Relaxed structures: LaFeCoB2

In LaFeCoB2, a fraction x of the Co atoms was replaced by Pt. Every composition used one cell of 10 atoms with 2 of these sites, and the atoms and the lattice relaxed.

LaFeCoB2 (I-4m2), relaxed in BEEF-vdW (VASP):
{"group": "I-4m2", "cell": {"a": 3.685, "c": 9.965}, "sites": [["B", "4e", 0, 0, 0.327], ["Co", "2d", 0, 0.5, 0.75], ["Fe", "2c", 0, 0.5, 0.25], ["La", "2a", 0, 0, 0]]}

LaFeCoB2 (I-4m2), relaxed in LDA (VASP):
{"group": "I-4m2", "cell": {"a": 3.61, "c": 9.791}, "sites": [["B", "4e", 0, 0, 0.3268], ["Co", "2d", 0, 0.5, 0.75], ["Fe", "2c", 0, 0.5, 0.25], ["La", "2a", 0, 0, 0]]}

LaFeCoB2 (started in I-4m2), relaxed in r2SCAN+rVV10 (our DFT code):
{"group": "F222", "cell": {"a": 5.157, "b": 5.157, "c": 9.979}, "sites": [["B", "8g", 0, 0, 0.3247], ["Co", "4c", 0.25, 0.25, 0.25], ["Fe", "4d", 0.25, 0.25, 0.75], ["La", "4a", 0, 0, 0]]}

LaFeCoB2 (started in I-4m2), relaxed in HSEsol (our DFT code):
{"group": "F222", "cell": {"a": 5.162, "b": 5.163, "c": 9.735}, "sites": [["B", "8g", 0, 0, 0.3185], ["Co", "4d", 0.25, 0.25, 0.75], ["Fe", "4c", 0.25, 0.25, 0.25], ["La", "4a", 0, 0, 0]]}

LaFeCoB2 (started in I-4m2), relaxed in HSE06 (our DFT code):
{"group": "F222", "cell": {"a": 5.2, "b": 5.201, "c": 9.818}, "sites": [["B", "8g", 0, 0, 0.3176], ["Co", "4d", 0.25, 0.25, 0.75], ["Fe", "4c", 0.25, 0.25, 0.25], ["La", "4a", 0, 0, 0]]}

La2Fe2CoPtB4 (C222), relaxed in BEEF-vdW (VASP):
{"group": "C222", "cell": {"a": 5.288, "b": 10.16, "c": 5.291}, "sites": [["B", "8l", 0.237, 0.0827, 0.2624], ["Co", "2d", 0, 0, 0.5], ["Fe", "2a", 0, 0, 0], ["Fe", "2c", 0, 0.5, 0.5], ["La", "4k", 0.25, 0.25, 0.7428], ["Pt", "2b", 0, 0.5, 0]]}

La2Fe2CoPtB4 (C222), relaxed in LDA (VASP):
{"group": "C222", "cell": {"a": 5.184, "b": 9.993, "c": 5.187}, "sites": [["B", "8l", 0.2367, 0.0826, 0.2629], ["Co", "2d", 0, 0, 0.5], ["Fe", "2a", 0, 0, 0], ["Fe", "2c", 0, 0.5, 0.5], ["La", "4k", 0.25, 0.25, 0.7435], ["Pt", "2b", 0, 0.5, 0]]}

La2Fe2CoPtB4 (C222), relaxed in r2SCAN+rVV10 (our DFT code):
{"group": "C222", "cell": {"a": 5.24, "b": 10.158, "c": 5.243}, "sites": [["B", "8l", 0.2366, 0.4199, 0.237], ["Co", "2b", 0, 0.5, 0], ["Fe", "2a", 0, 0, 0], ["Fe", "2c", 0, 0.5, 0.5], ["La", "4k", 0.25, 0.25, 0.7559], ["Pt", "2d", 0, 0, 0.5]]}

La2Fe2CoPtB4 (C222), relaxed in HSEsol (our DFT code):
{"group": "C222", "cell": {"a": 5.235, "b": 9.954, "c": 5.24}, "sites": [["B", "8l", 0.2361, 0.4242, 0.2367], ["Co", "2b", 0, 0.5, 0], ["Fe", "2a", 0, 0, 0], ["Fe", "2c", 0, 0.5, 0.5], ["La", "4k", 0.25, 0.25, 0.757], ["Pt", "2d", 0, 0, 0.5]]}

La2Fe2CoPtB4 (C222), relaxed in HSE06 (our DFT code):
{"group": "C222", "cell": {"a": 5.272, "b": 10.039, "c": 5.276}, "sites": [["B", "8l", 0.2362, 0.4251, 0.2368], ["Co", "2b", 0, 0.5, 0], ["Fe", "2a", 0, 0, 0], ["Fe", "2c", 0, 0.5, 0.5], ["La", "4k", 0.25, 0.25, 0.7571], ["Pt", "2d", 0, 0, 0.5]]}

LaFePtB2 (F222), relaxed in r2SCAN (our DFT code):
{"group": "F222", "cell": {"a": 5.318, "b": 5.319, "c": 10.4}, "sites": [["B", "8g", 0, 0, 0.3377], ["Fe", "4c", 0.25, 0.25, 0.25], ["La", "4a", 0, 0, 0], ["Pt", "4d", 0.25, 0.25, 0.75]]}

LaFePtB2 (F222), relaxed in PBEsol (our DFT code) (doubtful: it relaxed to a cell whose proportions differ from the given one's by over 8%):
{"group": "F222", "cell": {"a": 5.275, "b": 5.275, "c": 10.241}, "sites": [["B", "8g", 0, 0, 0.3416], ["Fe", "4c", 0.25, 0.25, 0.25], ["La", "4a", 0, 0, 0], ["Pt", "4d", 0.25, 0.25, 0.75]]}

LaFePtB2 (started in F222), relaxed in BEEF-vdW (VASP):
{"group": "I-4m2", "cell": {"a": 3.781, "c": 10.355}, "sites": [["B", "4e", 0, 0, 0.3413], ["Fe", "2d", 0, 0.5, 0.75], ["La", "2a", 0, 0, 0], ["Pt", "2c", 0, 0.5, 0.25]]}

LaFePtB2 (F222), relaxed in LDA (VASP):
{"group": "F222", "cell": {"a": 5.248, "b": 5.249, "c": 10.162}, "sites": [["B", "8g", 0, 0, 0.342], ["Fe", "4c", 0.25, 0.25, 0.25], ["La", "4a", 0, 0, 0], ["Pt", "4d", 0.25, 0.25, 0.75]]}

LaFePtB2 (F222), relaxed in r2SCAN+rVV10 (our DFT code):
{"group": "F222", "cell": {"a": 5.305, "b": 5.306, "c": 10.336}, "sites": [["B", "8g", 0, 0, 0.3389], ["Fe", "4c", 0.25, 0.25, 0.25], ["La", "4a", 0, 0, 0], ["Pt", "4d", 0.25, 0.25, 0.75]]}

LaFePtB2 (F222), relaxed in HSEsol (our DFT code):
{"group": "F222", "cell": {"a": 5.3, "b": 5.305, "c": 10.145}, "sites": [["B", "8g", 0, 0, 0.3357], ["Fe", "4c", 0.25, 0.25, 0.25], ["La", "4a", 0, 0, 0], ["Pt", "4d", 0.25, 0.25, 0.75]]}
